Relaxed structures: KBi2

In KBi2, one Bi atom in 16 was replaced by Ge, Ag or Sb. All runs used one cell of 24 atoms, in which the atoms and the lattice relaxed.

KBi2 (Fd-3m), relaxed in PBE (VASP) (doubtful: the k-mesh, or the interpolation on it, may be too coarse):
{"group": "Fd-3m", "origin": 2, "cell": {"a": 9.567}, "sites": [["Bi", "16c", 0, 0, 0], ["K", "8b", 0.125, 0.125, 0.625]]}

Ge substituting for Bi in KBi2 (Fd-3m), 1 in 16, relaxed in r2SCAN (VASP):
{"group": "R3m", "cell": {"a": 13.423, "c": 16.284}, "sites": [["Bi", "9b", 0.0821, 0.1643, 0.532], ["Bi", "9b", 0.1657, 0.0828, 0.2102], ["Bi", "9b", 0.171, 0.342, 0.713], ["Bi", "18c", 0.0843, 0.4168, 0.543], ["Ge", "3a", 0, 0, 0.3909], ["K", "3a", 0, 0, 0.0003], ["K", "3a", 0, 0, 0.7462], ["K", "9b", 0.1672, 0.3343, 0.0831], ["K", "9b", 0.1674, 0.3348, 0.3322]]}

Ge substituting for Bi in KBi2 (Fd-3m), 1 in 16, relaxed in PBE (VASP):
{"group": "R3m", "cell": {"a": 13.525, "c": 16.398}, "sites": [["Bi", "9b", 0.0822, 0.1644, 0.5323], ["Bi", "9b", 0.1654, 0.0827, 0.211], ["Bi", "9b", 0.1705, 0.3411, 0.7123], ["Bi", "18c", 0.0843, 0.4167, 0.5429], ["Ge", "3a", 0, 0, 0.3885], ["K", "3a", 0, 0, 0.001], ["K", "3a", 0, 0, 0.7462], ["K", "9b", 0.1669, 0.3339, 0.0832], ["K", "9b", 0.1672, 0.3344, 0.3323]]}

Ge substituting for Bi in KBi2 (Fd-3m), 1 in 16, relaxed in LDA (CP2K):
{"group": "R3m", "cell": {"a": 13.195, "c": 15.935}, "sites": [["Bi", "9b", 0.0825, 0.165, 0.5315], ["Bi", "9b", 0.1655, 0.0828, 0.2131], ["Bi", "9b", 0.1707, 0.3413, 0.7119], ["Bi", "18c", 0.0842, 0.4168, 0.5429], ["Ge", "3a", 0, 0, 0.3853], ["K", "3a", 0, 0, 0.0016], ["K", "3a", 0, 0, 0.7455], ["K", "9b", 0.0002, 0.5001, 0.7503], ["K", "9b", 0.1679, 0.3357, 0.3322]]}

Ag substituting for Bi in KBi2 (Fd-3m), 1 in 16, relaxed in r2SCAN (VASP):
{"group": "R-3m", "cell": {"a": 13.446, "c": 16.024}, "sites": [["Ag", "3a", 0, 0, 0], ["Bi", "9e", 0, 0.5, 0], ["Bi", "18g", 0, 0.249, 0.5], ["Bi", "18h", 0.0828, 0.1657, 0.1579], ["K", "6c", 0, 0, 0.3712], ["K", "18h", 0.0041, 0.502, 0.3766]]}

Ag substituting for Bi in KBi2 (Fd-3m), 1 in 16, relaxed in PBE (VASP):
{"group": "R-3m", "cell": {"a": 13.54, "c": 16.196}, "sites": [["Ag", "3a", 0, 0, 0], ["Bi", "9e", 0, 0.5, 0], ["Bi", "18g", 0, 0.2493, 0.5], ["Bi", "18h", 0.0829, 0.1657, 0.1587], ["K", "6c", 0, 0, 0.3715], ["K", "18h", 0.0029, 0.5015, 0.3763]]}

Ag substituting for Bi in KBi2 (Fd-3m), 1 in 16, relaxed in LDA (CP2K):
{"group": "R-3m", "cell": {"a": 13.202, "c": 15.713}, "sites": [["Ag", "3a", 0, 0, 0], ["Bi", "9e", 0, 0.5, 0], ["Bi", "18g", 0, 0.2491, 0.5], ["Bi", "18h", 0.0827, 0.1653, 0.1561], ["K", "6c", 0, 0, 0.3709], ["K", "18h", 0.0047, 0.5024, 0.3767]]}

Sb substituting for Bi in KBi2 (Fd-3m), 1 in 16, relaxed in r2SCAN (VASP) (doubtful: the k-mesh, or the interpolation on it, may be too coarse):
{"group": "R-3m", "cell": {"a": 13.41, "c": 16.374}, "sites": [["Bi", "9e", 0, 0.5, 0], ["Bi", "18g", 0, 0.25, 0.5], ["Bi", "18h", 0.0831, 0.1663, 0.1652], ["K", "6c", 0, 0, 0.3744], ["K", "18h", 0.0016, 0.5008, 0.6252], ["Sb", "3a", 0, 0, 0]]}

Sb substituting for Bi in KBi2 (Fd-3m), 1 in 16, relaxed in PBE (VASP) (doubtful: the k-mesh, or the interpolation on it, may be too coarse):
{"group": "R-3m", "cell": {"a": 13.516, "c": 16.491}, "sites": [["Bi", "9e", 0, 0.5, 0], ["Bi", "18g", 0, 0.2498, 0.5], ["Bi", "18h", 0.0831, 0.1661, 0.1651], ["K", "6c", 0, 0, 0.3743], ["K", "18h", 0.0015, 0.5008, 0.6251], ["Sb", "3a", 0, 0, 0]]}

Sb substituting for Bi in KBi2 (Fd-3m), 1 in 16, relaxed in LDA (CP2K) (doubtful: the k-mesh, or the interpolation on it, may be too coarse):
{"group": "R-3m", "cell": {"a": 13.184, "c": 16.092}, "sites": [["Bi", "9e", 0, 0.5, 0], ["Bi", "18g", 0, 0.2499, 0.5], ["Bi", "18h", 0.0832, 0.1663, 0.165], ["K", "6c", 0, 0, 0.3742], ["K", "18h", 0.0011, 0.5006, 0.6251], ["Sb", "3a", 0, 0, 0]]}
